Relaxed structures from a DFT study of Ni on In's site in InP (F-43m)

They can include metastable forms and reference structures, such as a clean host or a free molecule. Learned potentials proposed many of the starting structures, and made any amorphous part.

A periodic cell (In26NiP27, charge +1), relaxed in r2SCAN+rVV10:
54
Lattice="-8.8286 0 8.8286 0 8.8286 8.8286 -8.8286 8.8286 0" pbc="T T T"
In -2.924 0.024 2.904
In -2.939 5.845 2.927
In -8.835 5.976 2.895
In -8.829 11.688 2.909
In -5.878 8.824 2.954
P -4.421 4.389 4.409
P -7.346 7.343 4.436
P -10.302 10.269 4.433
In -2.943 2.961 5.887
In -5.902 5.845 5.892
In -8.825 8.81 5.906
In -5.904 11.785 5.887
P -4.444 7.354 7.336
P -7.383 4.342 7.364
P -10.302 7.324 7.356
P -13.228 10.267 7.354
P -7.371 10.302 7.356
P -10.298 13.259 7.357
Ni -8.836 0.081 8.822
In -8.839 5.854 8.819
In -14.769 5.977 8.828
In -2.902 5.978 8.806
In -11.754 8.81 8.831
In -5.92 8.815 8.813
In -14.754 11.686 8.824
In -2.929 11.697 8.798
In -8.833 11.786 8.826
P -10.111 16.407 10.11
P -16.318 9.993 10.174
P -10.293 4.341 10.277
P -13.223 7.344 10.311
P -7.376 7.327 10.283
P -10.304 10.302 10.286
P -4.443 10.277 10.284
P -13.245 13.241 10.267
P -7.371 13.266 10.29
In -8.847 8.815 11.737
In -5.902 5.87 11.754
In -11.775 11.785 11.752
In -5.904 11.793 11.754
P -10.323 7.353 13.214
P -13.254 10.318 13.232
P -7.375 10.279 13.213
P -16.215 13.24 13.243
P -10.295 13.246 13.221
P -13.256 16.168 13.231
In -8.847 5.977 14.75
In -11.79 8.845 14.694
In -5.93 8.852 14.73
In -8.865 11.698 14.726
In -11.781 14.702 14.707
P -13.264 13.246 16.196
P -10.18 10.02 16.302
P -16.38 16.407 16.373

A periodic cell (In26NiP27, charge +1, atomic moments summing to 1.5 μB), relaxed in r2SCAN+rVV10:
54
Lattice="-8.8286 0 8.8286 0 8.8286 8.8286 -8.8286 8.8286 0" pbc="T T T"
In -2.913 0.021 2.912
In -5.888 2.959 2.942
In -8.838 5.927 2.912
P -4.415 4.409 4.414
P -7.356 7.359 4.401
P -10.293 10.293 4.414
In -5.918 0.021 5.915
In -8.832 2.914 5.933
In -2.944 2.959 5.884
In -11.768 5.886 5.889
In -5.88 5.908 5.876
In -8.822 8.829 5.887
P -7.354 4.414 7.355
P -10.298 7.355 7.358
P -4.404 7.359 7.356
P -13.243 10.292 7.363
P -7.356 10.296 7.357
P -10.297 13.241 7.36
In -11.724 2.915 8.829
In -5.929 2.919 8.826
In -14.747 5.927 8.823
In -8.829 5.894 8.828
In -2.912 5.928 8.83
In -11.77 8.829 8.834
In -5.888 8.83 8.823
In -8.829 11.774 8.829
Ni -8.822 17.612 8.834
P -16.355 10.144 10.128
P -10.168 16.315 10.165
P -10.301 4.414 10.304
P -13.255 7.359 10.302
P -7.357 7.354 10.301
P -10.301 10.296 10.301
P -4.412 10.292 10.295
P -13.245 13.232 10.295
P -7.36 13.243 10.298
In -8.827 2.919 11.728
In -14.763 8.868 11.723
In -11.78 5.908 11.778
In -5.888 5.889 11.769
In -8.835 8.83 11.768
In -11.775 11.775 11.777
P -13.24 10.285 13.246
P -7.363 10.293 13.245
P -16.19 13.231 13.241
P -10.291 13.23 13.249
P -13.241 16.181 13.245
P -10.301 7.358 13.254
In -8.824 5.927 14.744
In -14.708 11.776 14.712
In -11.719 8.867 14.766
P -13.235 13.23 16.196
P -16.319 16.314 16.319
P -10.121 10.133 16.366

A periodic cell (In26NiP27, charge -3), relaxed in r2SCAN+rVV10:
54
Lattice="-8.8286 0 8.8286 0 8.8286 8.8286 -8.8286 8.8286 0" pbc="T T T"
P -4.425 4.431 4.405
P -7.374 7.361 4.371
P -10.323 10.298 4.391
In -2.942 2.962 5.884
In -5.906 5.919 5.881
In -8.842 8.827 5.853
P -7.357 4.389 7.34
P -10.31 7.34 7.346
P -13.261 10.299 7.337
P -7.364 10.294 7.347
P -4.394 7.355 7.357
P -10.304 13.272 7.356
In -8.838 5.849 8.819
In -11.8 8.826 8.817
In -5.875 8.826 8.823
In -8.836 11.792 8.821
Ni -8.836 17.577 8.824
In -14.816 11.67 8.888
In -11.711 14.785 8.911
P -16.437 10.068 10.045
P -10.146 16.383 10.119
P -10.318 4.388 10.299
P -7.364 7.339 10.295
P -13.282 7.359 10.284
P -10.308 10.294 10.296
P -4.414 10.301 10.304
P -13.264 13.213 10.269
P -7.372 13.28 10.286
In -14.821 8.931 11.661
In -17.598 11.668 11.667
In -8.932 14.794 11.686
In -11.729 17.586 11.703
In -11.773 5.919 11.754
In -8.833 8.826 11.788
In -11.801 11.778 11.793
In -5.91 11.791 11.752
In -14.719 14.671 11.77
P -13.246 10.25 13.24
P -16.221 13.213 13.223
P -10.277 13.216 13.25
P -13.254 16.161 13.235
P -10.3 7.356 13.269
P -7.354 10.3 13.251
In -14.696 11.777 14.682
In -11.787 14.672 14.698
In -11.678 8.922 14.812
In -8.912 11.667 14.804
In -17.575 14.786 14.781
In -14.781 17.587 14.764
P -13.237 13.215 16.207
P -16.365 16.384 16.347
P -10.061 10.06 16.43
In -11.687 11.667 17.576
In -14.796 14.791 17.555

A periodic cell (In26NiP27, charge -2, atomic moments summing to 0.8 μB), relaxed in r2SCAN+rVV10:
54
Lattice="-8.8286 0 8.8286 0 8.8286 8.8286 -8.8286 8.8286 0" pbc="T T T"
P -4.411 4.411 4.409
P -7.353 7.348 4.381
P -10.288 10.301 4.388
In -5.888 5.902 5.882
In -8.819 8.825 5.858
In -11.771 11.76 5.88
P -4.382 7.348 7.349
P -7.346 10.292 7.35
P -10.301 13.238 7.347
P -7.351 4.398 7.35
P -10.297 7.353 7.35
P -13.263 10.297 7.361
In -8.825 5.873 8.826
Ni -17.641 8.836 8.836
In -11.79 8.824 8.829
In -5.857 8.824 8.819
In -8.824 11.781 8.824
In -14.781 11.722 8.886
In -11.702 14.766 8.872
P -16.349 10.139 10.132
P -10.114 16.32 10.111
P -10.298 4.398 10.301
P -13.27 7.351 10.298
P -7.348 7.354 10.301
P -10.3 10.292 10.302
P -4.385 10.299 10.29
P -13.236 13.239 10.287
P -7.347 13.242 10.3
In -14.782 8.903 11.699
In -17.588 11.724 11.699
In -8.88 14.765 11.7
In -11.681 17.617 11.682
In -11.768 5.902 11.76
In -8.83 8.824 11.791
In -11.784 11.778 11.791
In -5.884 11.761 11.765
In -14.692 14.709 11.783
P -13.234 10.264 13.243
P -16.186 13.24 13.241
P -10.281 13.238 13.244
P -13.234 16.217 13.241
P -10.299 7.346 13.266
P -7.359 10.299 13.264
In -14.687 11.777 14.694
In -11.782 14.703 14.697
In -11.689 8.901 14.785
In -8.892 11.713 14.786
In -17.603 14.764 14.772
In -14.796 17.615 14.794
P -13.233 13.236 16.2
P -10.11 10.116 16.364
P -16.369 16.319 16.362
In -11.687 11.711 17.587
In -14.777 14.767 17.598

A periodic cell (In26NiP27, atomic moments summing to 0.9 μB), relaxed in r2SCAN+rVV10:
54
Lattice="-8.8286 0 8.8286 0 8.8286 8.8286 -8.8286 8.8286 0" pbc="T T T"
In -2.876 0.011 2.88
In -8.837 5.95 2.894
P -4.413 4.396 4.416
P -7.34 7.345 4.418
P -10.285 10.29 4.414
In -5.951 0.01 5.949
In -5.888 5.875 5.896
In -8.816 8.82 5.887
In -11.773 11.771 5.888
P -4.407 7.352 7.347
P -7.363 4.373 7.362
P -10.295 7.347 7.363
P -13.248 10.286 7.373
P -7.352 10.3 7.355
P -10.3 13.237 7.355
Ni -8.835 0.08 8.821
In -8.829 5.868 8.829
In -14.77 5.95 8.822
In -2.88 5.957 8.835
In -11.771 8.82 8.842
In -5.885 8.823 8.819
In -8.826 11.78 8.831
In -14.76 11.724 8.866
P -10.103 16.339 10.123
P -16.305 10.098 10.187
P -10.294 4.373 10.295
P -13.245 7.347 10.316
P -7.36 7.347 10.296
P -10.303 10.302 10.304
P -4.403 10.289 10.286
P -7.351 13.237 10.309
P -13.235 13.256 10.286
In -17.618 11.726 11.731
In -11.764 5.876 11.766
In -8.839 8.823 11.77
In -14.734 8.864 11.756
In -11.778 11.792 11.774
In -5.885 11.767 11.771
In -14.707 14.722 11.777
P -10.31 7.349 13.245
P -13.245 10.305 13.241
P -10.291 13.259 13.232
P -13.241 16.209 13.243
P -7.372 10.291 13.25
P -16.196 13.255 13.251
In -11.753 8.87 14.727
In -8.876 11.735 14.748
In -14.71 11.792 14.71
In -11.779 14.722 14.708
In -8.819 5.954 14.77
P -13.252 13.258 16.198
P -10.187 10.117 16.292
P -16.366 16.336 16.376
In -11.732 11.732 17.612

A periodic cell (In26NiP27, atomic moments summing to 2.2 μB), relaxed in r2SCAN+rVV10:
54
Lattice="-8.8286 0 8.8286 0 8.8286 8.8286 -8.8286 8.8286 0" pbc="T T T"
In -2.918 0.01 2.916
In -5.891 2.966 2.939
P -4.414 4.419 4.413
P -7.36 7.366 4.41
P -10.299 10.298 4.421
In -5.912 0.01 5.911
In -8.831 2.897 5.938
In -2.941 2.966 5.886
In -5.883 5.902 5.878
In -8.827 8.831 5.891
P -7.354 4.417 7.354
P -10.297 7.352 7.358
P -4.413 7.365 7.359
P -13.234 10.298 7.357
P -7.356 10.302 7.358
P -10.293 13.253 7.363
In -11.72 2.897 8.831
In -5.933 2.901 8.824
In -14.746 5.933 8.816
In -8.828 5.886 8.828
In -2.913 5.933 8.838
In -11.764 8.831 8.829
In -5.892 8.831 8.829
In -8.828 11.775 8.829
Ni -8.823 17.597 8.834
P -16.368 10.142 10.114
P -10.177 16.334 10.172
P -10.301 4.417 10.304
P -13.244 7.367 10.298
P -7.357 7.351 10.301
P -10.299 10.302 10.302
P -4.421 10.299 10.301
P -13.248 13.229 10.289
P -7.364 13.255 10.294
In -8.828 2.901 11.723
In -14.769 8.862 11.716
In -8.845 14.762 11.739
In -11.777 5.902 11.775
In -8.829 8.831 11.766
In -11.776 11.775 11.779
In -14.715 14.706 11.77
P -10.297 7.366 13.247
P -13.24 10.282 13.245
P -7.357 10.3 13.238
P -16.195 13.229 13.238
P -13.24 16.177 13.245
P -10.285 13.229 13.251
In -8.816 5.934 14.745
In -14.707 11.775 14.71
In -11.769 14.704 14.717
In -11.715 8.86 14.772
P -13.234 13.229 16.201
P -16.31 16.334 16.311
P -10.109 10.131 16.38

A periodic cell (In63NiP64, charge +1), relaxed in r2SCAN+rVV10:
128
Lattice="-11.7714 0 11.7714 0 11.7714 11.7714 -11.7714 11.7714 0" pbc="T T T"
In -2.889 0.02 2.891
In -2.929 5.849 2.93
In -8.832 5.905 2.939
In -5.871 8.811 2.948
In -11.761 8.939 2.884
In -11.755 14.625 2.898
P -4.409 4.396 4.412
P -7.349 7.347 4.422
P -10.275 10.301 4.438
P -13.23 13.224 4.428
In -5.886 0.017 5.885
In -11.773 5.895 5.878
In -5.883 5.874 5.888
In 0.001 5.892 5.891
In -14.709 8.836 5.881
In -8.821 8.81 5.903
In -2.944 8.813 5.875
In -11.755 11.761 5.908
In -5.885 11.757 5.886
In -14.708 14.718 5.894
P -7.359 4.396 7.362
P -10.299 7.336 7.373
P -4.416 7.348 7.355
P -13.239 10.289 7.366
P -7.359 10.294 7.366
P -16.177 13.234 7.366
P -10.294 13.252 7.365
P -13.239 16.19 7.365
In -8.84 5.849 8.842
In -2.935 5.906 8.835
In -17.663 8.837 8.835
In -11.769 8.819 8.838
In -5.893 8.814 8.828
In -14.703 11.766 8.84
In -8.831 11.772 8.834
In -17.651 14.717 8.835
In -11.766 14.723 8.838
In -8.884 0.02 8.879
P -10.319 4.352 10.317
P -13.241 7.338 10.302
P -7.37 7.338 10.302
P -16.177 10.29 10.304
P -10.301 10.296 10.302
P -4.426 10.312 10.28
P -19.118 13.222 10.312
P -13.239 13.248 10.303
P -7.365 13.254 10.296
P -16.178 16.189 10.303
P -10.299 16.206 10.301
P -13.234 19.161 10.306
In -2.9 14.631 11.746
Ni -11.773 0.126 11.77
In -17.664 5.895 11.77
In -11.772 5.865 11.77
In -5.879 5.892 11.77
In -14.705 8.819 11.773
In -8.838 8.82 11.77
In -20.664 8.941 11.784
In -2.872 8.946 11.758
In -17.637 11.761 11.787
In -11.77 11.773 11.772
In -5.905 11.766 11.758
In -20.65 14.622 11.786
In -14.705 14.723 11.776
In -8.836 14.725 11.769
In -11.767 17.683 11.775
P -13.031 22.306 13.05
P -22.181 12.965 13.14
P -13.224 4.352 13.224
P -16.169 7.337 13.243
P -10.303 7.338 13.239
P -13.24 10.296 13.241
P -7.365 10.292 13.238
P -10.302 13.249 13.24
P -4.42 13.226 13.23
P -16.178 13.252 13.248
P -19.153 16.151 13.232
P -13.242 16.207 13.243
P -7.361 16.191 13.241
P -16.146 19.184 13.216
P -10.302 19.161 13.243
P -19.108 10.303 13.267
In -11.772 8.82 14.704
In -5.881 8.836 14.705
In -20.584 11.785 14.734
In -14.709 11.773 14.71
In -8.838 11.768 14.703
In -17.65 14.723 14.717
In -11.774 14.726 14.706
In -5.889 14.719 14.708
In -20.602 17.645 14.711
In -14.706 17.695 14.704
P -13.221 19.181 16.149
P -13.24 7.338 16.171
P -16.177 10.294 16.181
P -10.303 10.291 16.176
P -7.364 13.236 16.177
P -19.114 13.255 16.2
P -13.246 13.254 16.177
P -22.079 16.153 16.163
P -16.18 16.215 16.175
P -10.301 16.192 16.18
P -19.132 19.134 16.179
P -16.159 22.083 16.157
In -11.784 11.765 17.635
In -14.719 14.726 17.646
In -8.835 8.835 17.659
In -20.596 14.724 17.665
In -8.833 14.72 17.651
In -17.659 17.672 17.655
P -13.263 10.31 19.113
P -10.313 13.228 19.118
P -16.202 13.258 19.111
P -19.137 16.215 19.136
P -13.238 16.161 19.145
P -16.186 19.136 19.13
P -22.095 19.182 19.166
P -19.157 22.083 19.154
In -14.728 11.802 20.582
In -11.798 14.634 20.636
In -17.666 14.726 20.596
In -14.716 17.649 20.598
In -20.609 17.695 20.609
In -11.782 8.944 20.664
P -16.166 16.158 22.078
P -19.166 19.183 22.095
P -13.132 12.988 22.174
P -22.269 22.307 22.277

A periodic cell (In63NiP64, charge -1, atomic moments summing to 1.6 μB), relaxed in r2SCAN+rVV10:
128
Lattice="-11.7714 0 11.7714 0 11.7714 11.7714 -11.7714 11.7714 0" pbc="T T T"
In -8.833 5.895 2.939
In -2.928 5.861 2.93
In -5.882 8.823 2.94
P -4.411 4.408 4.413
P -7.354 7.353 4.418
P -10.289 10.296 4.416
P -13.239 13.239 4.407
In -5.885 5.878 5.888
In -8.832 8.823 5.89
In -2.935 8.825 5.887
In -11.765 11.77 5.877
In -14.706 14.709 5.882
P -7.359 4.408 7.361
P -10.302 7.346 7.365
P -4.415 7.354 7.357
P -13.24 10.3 7.356
P -7.356 10.298 7.36
P -16.184 13.24 7.359
P -10.299 13.246 7.356
P -13.24 16.19 7.358
In -8.841 5.861 8.843
In -11.774 8.824 8.83
In -5.885 8.825 8.836
In -14.713 11.769 8.831
In -8.827 11.775 8.828
In -17.661 14.709 8.838
In -11.766 14.721 8.83
In -14.706 17.669 8.837
P -10.308 4.376 10.307
P -13.24 7.348 10.303
P -7.363 7.347 10.304
P -16.187 10.299 10.304
P -10.3 10.3 10.3
P -4.411 10.301 10.293
P -19.136 13.239 10.304
P -13.242 13.247 10.301
P -7.356 13.246 10.3
P -16.185 16.19 10.303
P -10.3 16.199 10.301
P -13.242 19.149 10.301
Ni -11.787 0.123 11.759
In -11.772 5.86 11.772
In -14.713 8.824 11.77
In -8.831 8.825 11.774
In -17.666 11.77 11.778
In -11.771 11.773 11.772
In -5.876 11.772 11.767
In -20.656 14.638 11.811
In -14.713 14.721 11.777
In -8.829 14.721 11.768
In -17.652 17.663 11.783
In -11.77 17.682 11.773
In -14.638 20.69 11.795
P -13.06 22.244 13.077
P -13.236 4.375 13.236
P -16.178 7.346 13.241
P -10.304 7.348 13.239
P -13.243 10.3 13.243
P -7.357 10.3 13.24
P -22.163 13.062 13.15
P -16.187 13.246 13.245
P -10.301 13.247 13.243
P -4.404 13.239 13.24
P -19.147 16.169 13.232
P -13.242 16.199 13.243
P -7.356 16.188 13.242
P -10.296 19.146 13.248
P -16.157 19.168 13.223
P -19.127 10.296 13.255
In -11.792 20.682 14.648
In -14.639 23.518 14.641
In -11.769 8.825 14.713
In -20.616 11.794 14.699
In -14.715 11.775 14.716
In -8.83 11.77 14.713
In -23.502 14.638 14.659
In -17.66 14.723 14.715
In -11.776 14.721 14.714
In -5.88 14.708 14.707
In -20.599 17.65 14.715
In -14.712 17.683 14.71
In -17.646 20.606 14.712
P -13.239 7.346 16.181
P -16.183 10.298 16.188
P -10.303 10.3 16.187
P -19.128 13.248 16.186
P -13.243 13.247 16.188
P -7.358 13.241 16.185
P -22.082 16.169 16.167
P -16.184 16.203 16.18
P -10.302 16.189 16.188
P -19.132 19.138 16.183
P -13.227 19.164 16.16
P -16.16 22.091 16.159
In -14.714 20.607 17.645
In -17.659 11.774 17.655
In -11.776 11.771 17.667
In -20.599 14.723 17.654
In -14.718 14.724 17.656
In -8.836 14.708 17.664
In -23.53 17.663 17.663
In -17.659 17.669 17.656
In -11.783 17.664 17.651
In -20.602 20.606 17.669
In -17.657 23.538 17.658
P -13.25 10.3 19.133
P -10.304 13.24 19.139
P -16.192 13.252 19.123
P -19.135 16.202 19.131
P -13.238 16.175 19.139
P -16.186 19.138 19.129
P -22.091 19.168 19.158
P -19.156 22.091 19.155
In -14.704 11.802 20.611
In -17.658 14.725 20.597
In -11.815 14.651 20.644
In -20.604 17.683 20.603
In -14.718 17.653 20.598
In -17.669 20.606 20.601
In -23.518 20.69 20.677
In -20.674 23.519 20.675
P -13.166 13.094 22.148
P -16.176 16.175 22.078
P -19.155 19.165 22.089
P -22.238 22.246 22.255
In -14.67 14.651 23.5
In -17.664 17.664 23.533
In -20.668 20.682 23.523

A periodic cell (In63NiP64, charge +1), relaxed in r2SCAN+rVV10:
128
Lattice="-11.7714 0 11.7714 0 11.7714 11.7714 -11.7714 11.7714 0" pbc="T T T"
Ni -0.015 0.014 0.009
In -8.828 5.892 2.94
In -2.937 5.865 2.941
In -5.881 8.821 2.947
In -11.775 8.893 2.897
In -14.659 11.767 2.89
P -4.41 4.401 4.412
P -7.355 7.354 4.417
P -10.297 10.312 4.414
P -13.226 13.23 4.412
In -5.885 0.007 5.885
In -11.769 5.893 5.882
In -5.881 5.872 5.886
In 0.001 5.889 5.889
In -14.713 8.837 5.883
In -8.823 8.823 5.889
In -2.942 8.822 5.885
In -11.763 11.77 5.903
In -5.886 11.761 5.885
In -14.705 14.706 5.886
In -8.83 14.72 5.889
P -7.357 4.404 7.359
P -10.296 7.353 7.36
P -4.413 7.354 7.358
P -13.238 10.295 7.365
P -7.358 10.303 7.364
P -16.175 13.236 7.364
P -10.295 13.252 7.366
P -13.237 16.187 7.36
In -8.828 5.868 8.832
In -17.666 8.84 8.833
In -11.771 8.82 8.836
In -5.881 8.824 8.83
In -14.704 11.766 8.84
In -8.834 11.771 8.837
In -17.651 14.709 8.832
In -11.766 14.72 8.838
In -14.708 17.663 8.831
In -8.885 0.004 8.884
P -10.305 4.393 10.303
P -13.242 7.345 10.301
P -7.357 7.354 10.3
P -16.179 10.295 10.304
P -10.301 10.295 10.302
P -4.407 10.317 10.301
P -19.127 13.236 10.312
P -13.237 13.248 10.304
P -7.364 13.254 10.296
P -16.18 16.19 10.303
P -10.298 16.203 10.299
P -13.237 19.152 10.306
In -17.661 5.893 11.771
In -11.771 5.87 11.77
In -5.882 5.889 11.77
In -14.708 8.82 11.772
In -8.835 8.821 11.772
In -20.655 8.902 11.773
In -2.891 8.894 11.778
In -17.642 11.77 11.777
In -11.77 11.769 11.771
In -5.899 11.773 11.765
In -20.647 14.655 11.784
In -14.704 14.719 11.775
In -8.836 14.722 11.768
In -11.769 17.67 11.772
P -22.242 13.062 13.057
P -13.064 22.245 13.07
P -13.235 4.39 13.235
P -10.301 7.343 13.241
P -16.182 7.351 13.246
P -19.129 10.313 13.248
P -13.24 10.294 13.24
P -7.362 10.296 13.238
P -10.303 13.249 13.237
P -4.405 13.233 13.226
P -16.178 13.251 13.246
P -19.147 16.165 13.233
P -13.243 16.202 13.243
P -7.356 16.189 13.239
P -16.163 19.162 13.231
P -10.304 19.152 13.241
In -11.771 8.82 14.707
In -5.881 8.836 14.712
In -20.646 11.787 14.668
In -14.707 11.771 14.707
In -8.838 11.767 14.703
In -23.528 14.651 14.663
In -17.656 14.718 14.711
In -11.773 14.721 14.705
In -5.882 14.707 14.706
In -20.598 17.649 14.715
In -14.711 17.678 14.71
P -13.243 7.352 16.183
P -16.18 10.303 16.184
P -10.304 10.296 16.179
P -19.146 13.245 16.169
P -7.362 13.237 16.175
P -13.245 13.252 16.176
P -22.079 16.164 16.166
P -16.186 16.198 16.182
P -10.302 16.191 16.184
P -19.134 19.139 16.186
P -13.233 19.163 16.163
P -16.163 22.085 16.164
In -11.776 11.773 17.642
In -8.833 8.84 17.666
In -14.712 14.72 17.651
In -8.83 14.709 17.653
In -17.658 17.668 17.655
P -13.245 10.317 19.13
P -16.17 13.248 19.142
P -10.313 13.24 19.129
P -19.131 16.202 19.13
P -13.236 16.17 19.143
P -16.189 19.138 19.132
P -22.088 19.168 19.156
P -19.155 22.093 19.155
In -14.668 11.792 20.644
In -17.66 14.722 20.6
In -11.788 14.661 20.644
In -20.604 17.683 20.604
In -14.716 17.652 20.598
In -11.771 8.903 20.656
P -16.168 16.168 22.078
P -19.158 19.169 22.087
P -13.061 13.069 22.238
P -22.255 22.271 22.258
In -14.663 14.656 23.524

A periodic cell (In63NiP64, charge -2, atomic moments summing to 0.9 μB), relaxed in r2SCAN+rVV10:
128
Lattice="-11.7714 0 11.7714 0 11.7714 11.7714 -11.7714 11.7714 0" pbc="T T T"
P -4.411 4.413 4.41
P -7.359 7.355 4.411
P -10.3 10.305 4.388
P -13.23 13.245 4.381
In -5.886 5.884 5.883
In -8.84 8.842 5.866
In -11.77 11.773 5.856
In -14.701 14.697 5.861
P -13.242 10.304 7.348
P -10.298 13.242 7.346
P -13.248 16.182 7.348
P -7.36 4.413 7.358
P -10.295 7.357 7.354
P -4.413 7.354 7.356
P -7.354 10.295 7.354
P -16.19 13.25 7.354
In -8.844 5.87 8.842
In -11.774 8.829 8.822
In -5.867 8.842 8.838
In -14.72 11.771 8.823
In -8.821 11.778 8.821
In -17.685 14.695 8.843
In -11.767 14.718 8.819
In -14.706 17.662 8.836
P -10.308 4.392 10.308
P -13.243 7.357 10.299
P -7.354 7.357 10.293
P -16.194 10.305 10.3
P -10.297 10.302 10.296
P -4.387 10.304 10.299
P -19.169 13.239 10.312
P -13.244 13.247 10.296
P -7.346 13.241 10.299
P -16.195 16.182 10.294
P -10.298 16.188 10.297
P -13.241 19.139 10.295
Ni -11.75 0.049 11.75
In -11.772 5.87 11.774
In -14.721 8.828 11.768
In -8.822 8.829 11.773
In -17.689 11.77 11.773
In -11.772 11.774 11.771
In -5.855 11.772 11.77
In -20.69 14.639 11.839
In -14.722 14.717 11.774
In -8.82 14.718 11.765
In -17.656 17.66 11.781
In -11.771 17.675 11.769
In -14.622 20.682 11.812
P -13.038 22.248 13.042
P -22.24 13.076 13.113
P -13.238 4.398 13.24
P -16.189 7.359 13.247
P -10.297 7.358 13.244
P -19.156 10.299 13.24
P -13.245 10.301 13.245
P -7.348 10.304 13.242
P -16.197 13.242 13.242
P -10.297 13.246 13.243
P -4.379 13.243 13.23
P -19.15 16.172 13.23
P -13.244 16.188 13.242
P -7.349 16.181 13.247
P -10.297 19.139 13.24
P -16.158 19.155 13.222
In -20.665 11.83 14.646
In -23.478 14.662 14.644
In -11.813 20.68 14.625
In -14.612 23.499 14.613
In -14.702 5.875 14.7
In -17.675 8.843 14.701
In -11.768 8.828 14.721
In -14.721 11.777 14.72
In -8.823 11.77 14.718
In -17.672 14.72 14.719
In -11.776 14.716 14.721
In -5.861 14.696 14.699
In -20.593 17.654 14.722
In -14.716 17.673 14.716
In -8.838 17.662 14.704
In -17.634 20.604 14.714
P -13.249 7.358 16.187
P -16.189 10.295 16.186
P -10.299 10.304 16.193
P -19.14 13.234 16.176
P -13.242 13.241 16.196
P -7.354 13.249 16.188
P -22.076 16.182 16.177
P -16.184 16.189 16.185
P -10.296 16.181 16.193
P -19.124 19.144 16.187
P -13.223 19.154 16.159
P -16.154 22.098 16.155
In -20.593 14.723 17.644
In -14.715 20.604 17.636
In -14.704 8.842 17.672
In -17.656 11.783 17.656
In -11.773 11.768 17.688
In -14.718 14.719 17.672
In -8.844 14.695 17.681
In -23.535 17.66 17.656
In -17.656 17.664 17.658
In -11.782 17.659 17.656
In -20.599 20.603 17.677
In -17.658 23.533 17.657
P -16.174 13.233 19.14
P -19.126 16.188 19.13
P -13.231 16.171 19.149
P -22.083 19.139 19.141
P -16.187 19.144 19.126
P -13.241 10.297 19.153
P -10.312 13.239 19.165
P -19.158 22.097 19.158
In -17.642 14.721 20.596
In -20.595 17.671 20.596
In -14.721 17.653 20.594
In -17.678 20.604 20.6
In -14.644 11.829 20.664
In -11.839 14.639 20.689
In -23.49 20.661 20.668
In -20.705 23.485 20.703
P -16.174 16.181 22.078
P -19.141 19.139 22.084
P -13.109 13.075 22.239
P -22.262 22.196 22.26
In -14.641 14.66 23.479
In -17.657 17.659 23.534
In -20.671 20.662 23.489

A periodic cell (In63NiP64, atomic moments summing to 2.2 μB), relaxed in r2SCAN+rVV10:
128
Lattice="-11.7714 0 11.7714 0 11.7714 11.7714 -11.7714 11.7714 0" pbc="T T T"
Ni -0.001 -0.001 0
In -5.883 2.945 2.941
In -8.833 5.898 2.939
P -4.415 4.418 4.414
P -7.359 7.363 4.413
P -10.306 10.306 4.408
P -13.243 13.239 4.407
In -5.886 -0.001 5.885
In -8.831 2.944 5.89
In -2.941 2.945 5.881
In -11.774 5.886 5.887
In -5.886 5.892 5.885
In -8.833 8.836 5.88
In -11.774 11.773 5.884
P -7.358 4.418 7.357
P -10.303 7.36 7.356
P -4.414 7.363 7.358
P -13.247 10.298 7.355
P -7.36 10.305 7.358
P -16.186 13.244 7.356
P -10.301 13.247 7.354
P -13.244 16.189 7.357
In -5.89 2.945 8.829
In -8.831 5.886 8.829
In -2.939 5.897 8.831
In -11.775 8.831 8.829
In -5.883 8.835 8.831
In -14.714 11.773 8.828
In -8.831 11.778 8.83
In -11.771 14.718 8.829
P -10.302 4.409 10.302
P -13.244 7.354 10.298
P -7.358 7.36 10.302
P -16.187 10.298 10.295
P -10.301 10.301 10.3
P -4.411 10.305 10.305
P -19.135 13.239 10.299
P -13.243 13.246 10.299
P -7.356 13.247 10.301
P -16.185 16.189 10.299
P -10.298 16.192 10.297
P -13.238 19.141 10.304
In -17.656 5.886 11.77
In -11.771 5.883 11.771
In -5.888 5.886 11.773
In -14.713 8.831 11.768
In -8.83 8.83 11.774
In -17.657 11.773 11.768
In -11.772 11.774 11.771
In -5.886 11.773 11.774
In -20.654 14.66 11.777
In -14.714 14.718 11.772
In -8.83 14.718 11.77
In -11.772 17.663 11.771
In -14.665 20.654 11.783
P -22.222 13.091 13.09
P -13.095 22.22 13.094
P -13.24 4.409 13.241
P -16.185 7.36 13.241
P -10.299 7.354 13.245
P -19.133 10.306 13.237
P -13.242 10.301 13.242
P -7.356 10.298 13.247
P -16.187 13.247 13.242
P -10.3 13.245 13.243
P -4.409 13.239 13.243
P -19.153 16.162 13.228
P -13.246 16.192 13.245
P -7.359 16.189 13.243
P -10.306 19.141 13.237
P -16.166 19.15 13.232
In -14.712 5.886 14.713
In -17.661 8.836 14.711
In -11.769 8.831 14.713
In -20.654 11.784 14.66
In -14.712 11.778 14.712
In -8.829 11.773 14.714
In -23.536 14.659 14.66
In -17.667 14.714 14.711
In -11.773 14.718 14.713
In -20.602 17.645 14.712
In -14.717 17.666 14.716
In -17.651 20.599 14.715
In -11.786 20.654 14.664
In -14.664 23.532 14.663
P -13.241 7.36 16.186
P -16.184 10.306 16.184
P -10.296 10.298 16.188
P -19.151 13.232 16.163
P -13.242 13.247 16.188
P -7.357 13.243 16.186
P -22.086 16.161 16.161
P -16.185 16.181 16.186
P -10.3 16.189 16.184
P -19.13 19.124 16.184
P -13.234 19.149 16.166
P -16.165 22.082 16.164
In -20.602 14.715 17.647
In -11.769 5.886 17.655
In -14.712 8.836 17.661
In -17.657 11.776 17.657
In -11.769 11.773 17.658
In -14.712 14.713 17.668
In -17.657 17.654 17.657
In -20.598 20.599 17.663
In -14.716 20.599 17.651
P -13.238 10.306 19.134
P -10.3 13.239 19.135
P -19.128 16.181 19.129
P -22.081 19.15 19.149
P -16.183 19.123 19.131
P -19.149 22.081 19.15
P -16.163 13.231 19.152
P -13.229 16.161 19.153
In -17.647 14.714 20.604
In -14.712 17.645 20.603
In -20.598 17.666 20.598
In -17.663 20.599 20.598
In -23.53 20.655 20.65
In -14.661 11.782 20.655
In -11.778 14.66 20.654
In -20.651 23.532 20.65
P -16.161 16.161 22.087
P -19.148 19.149 22.082
P -13.091 13.091 22.223
P -22.22 22.222 22.221
In -14.66 14.659 23.538
In -20.65 20.655 23.53
